Relaxed structures: SrAgIn2

Films of SrAgIn2 with (11-20) faces were cut to different thicknesses. Each has the bulk's composition, and bare surfaces. Indices refer to the conventional cell of the ordered crystal (R-3m). The in-plane lattice was held at the bulk's, and all atoms relaxed.

SrAgIn2 (R-3m), relaxed in PBEsol (Quantum ESPRESSO):
{"group": "R-3m", "cell": {"a": 4.662, "c": 17.509}, "sites": [["Ag", "3b", 0, 0, 0.5], ["In", "6c", 0, 0, 0.2142], ["Sr", "3a", 0, 0, 0]]}

SrAgIn2 (R-3m), relaxed in optPBE-vdW (VASP):
{"group": "R-3m", "cell": {"a": 4.787, "c": 17.72}, "sites": [["Ag", "3b", 0, 0, 0.5], ["In", "6c", 0, 0, 0.2165], ["Sr", "3a", 0, 0, 0]]}

The (11-20) surface of SrAgIn2 (R-3m), 4.7 Å film, relaxed in r2SCAN (VASP):
8
Lattice="8.0808 -0.0515 0 -2.554 6.05 0 0 0 15.3333" pbc="T T F"
In 5.422 0.527 6.377
In 0.105 5.472 6.377
Ag -1.277 3.025 6.502
Sr 2.763 2.999 6.762
Sr 0 0 8.571
Ag 4.04 -0.026 8.831
In 5.422 2.421 8.956
In 0.104 3.578 8.956

The (11-20) surface of SrAgIn2 (R-3m), 4.7 Å film, relaxed in PBEsol (Quantum ESPRESSO):
8
Lattice="7.9394 0.0041 0 -2.4685 5.9339 0 0 0 15.3333" pbc="T T F"
In 5.342 0.563 6.33
In 0.129 5.375 6.33
Ag -1.234 2.967 6.558
Sr 2.735 2.969 6.789
Sr 0 0 8.544
Ag 3.97 0.002 8.775
In 5.333 2.41 9.003
In 0.138 3.528 9.003

The (11-20) surface of SrAgIn2 (R-3m), 4.7 Å film, relaxed in optPBE-vdW (VASP):
8
Lattice="8.0893 0.0632 0 -2.471 6.0348 0 0 0 15.3333" pbc="T T F"
In 5.48 0.583 6.229
In 0.138 5.515 6.229
Ag -1.235 3.017 6.576
Sr 2.809 3.049 6.805
Sr 0 0 8.528
Ag 4.045 0.032 8.757
In 5.418 2.529 9.104
In 0.2 3.569 9.104

The (11-20) surface of SrAgIn2 (R-3m), 7.0 Å film, relaxed in r2SCAN (VASP):
12
Lattice="8.0808 -0.0515 0 -2.554 6.05 0 0 0 17.6666" pbc="T T F"
In 5.419 0.541 6.357
Sr 2.763 2.999 6.446
In 0.108 5.457 6.357
Ag -1.277 3.025 6.616
Sr 0 0 8.833
Ag 4.04 -0.026 8.833
In 5.11 2.543 8.833
In 0.417 3.456 8.833
Ag -1.277 3.025 11.051
Sr 2.763 2.999 11.22
In 5.419 0.541 11.309
In 0.108 5.457 11.309

The (11-20) surface of SrAgIn2 (R-3m), 7.0 Å film, relaxed in PBEsol (Quantum ESPRESSO):
12
Lattice="7.9394 0.0041 0 -2.4685 5.9339 0 0 0 17.6666" pbc="T T F"
In 5.353 0.556 6.368
Sr 2.735 2.969 6.449
In 0.118 5.382 6.368
Ag -1.234 2.967 6.641
Sr 0 0 8.833
Ag 3.97 0.002 8.833
In 5.021 2.552 8.833
In 0.45 3.386 8.833
Ag -1.234 2.967 11.026
Sr 2.735 2.969 11.218
In 5.353 0.556 11.299
In 0.118 5.382 11.299

The (11-20) surface of SrAgIn2 (R-3m), 7.0 Å film, relaxed in optPBE-vdW (VASP):
12
Lattice="8.0893 0.0632 0 -2.471 6.0348 0 0 0 17.6666" pbc="T T F"
In 5.501 0.562 6.276
In 0.117 5.536 6.276
Sr 2.809 3.049 6.395
Ag -1.235 3.017 6.598
Sr 0 0 8.833
Ag 4.045 0.032 8.833
In 5.105 2.647 8.833
In 0.513 3.451 8.833
Ag -1.235 3.017 11.069
Sr 2.809 3.049 11.272
In 5.501 0.562 11.391
In 0.117 5.536 11.391

The (11-20) surface of SrAgIn2 (R-3m), 9.3 Å film, relaxed in r2SCAN (VASP):
16
Lattice="8.0808 -0.0515 0 -2.554 6.05 0 0 0 19.9999" pbc="T T F"
In 5.379 0.551 6.34
In 0.148 5.447 6.34
Sr 2.763 2.999 6.515
Ag -1.277 3.025 6.551
Sr 0 0 8.689
In 5.201 2.548 8.845
In 0.326 3.45 8.845
Ag 4.04 -0.026 8.875
Ag -1.277 3.025 11.125
In 5.643 0.4 11.154
In -0.116 5.599 11.154
Sr 2.763 2.999 11.311
Ag 4.04 -0.026 13.449
Sr 0 0 13.484
In 5.465 2.397 13.66
In 0.062 3.602 13.66

The (11-20) surface of SrAgIn2 (R-3m), 9.3 Å film, relaxed in PBEsol (Quantum ESPRESSO):
16
Lattice="7.9394 0.0041 0 -2.4685 5.9339 0 0 0 19.9999" pbc="T T F"
In 5.308 0.585 6.332
In 0.163 5.353 6.332
Sr 2.735 2.969 6.548
Ag -1.234 2.967 6.614
Sr 0 0 8.65
Ag 3.97 0.002 8.837
In 5.112 2.557 8.889
In 0.359 3.381 8.889
In 5.562 0.416 11.111
In -0.091 5.522 11.111
Ag -1.234 2.967 11.162
Sr 2.735 2.969 11.35
Ag 3.97 0.002 13.386
Sr 0 0 13.452
In 5.367 2.388 13.667
In 0.104 3.55 13.667

The (11-20) surface of SrAgIn2 (R-3m), 9.3 Å film, relaxed in optPBE-vdW (VASP):
16
Lattice="8.0893 0.0632 0 -2.471 6.0348 0 0 0 19.9999" pbc="T T F"
In 5.442 0.608 6.167
In 0.177 5.49 6.167
Sr 2.809 3.049 6.503
Ag -1.235 3.017 6.566
Sr 0 0 8.559
Ag 4.045 0.032 8.747
In 5.198 2.672 8.903
In 0.421 3.426 8.903
In 5.701 0.44 11.097
In -0.082 5.658 11.097
Ag -1.235 3.017 11.253
Sr 2.809 3.049 11.441
Ag 4.045 0.032 13.434
Sr 0 0 13.497
In 5.457 2.504 13.833
In 0.161 3.594 13.833
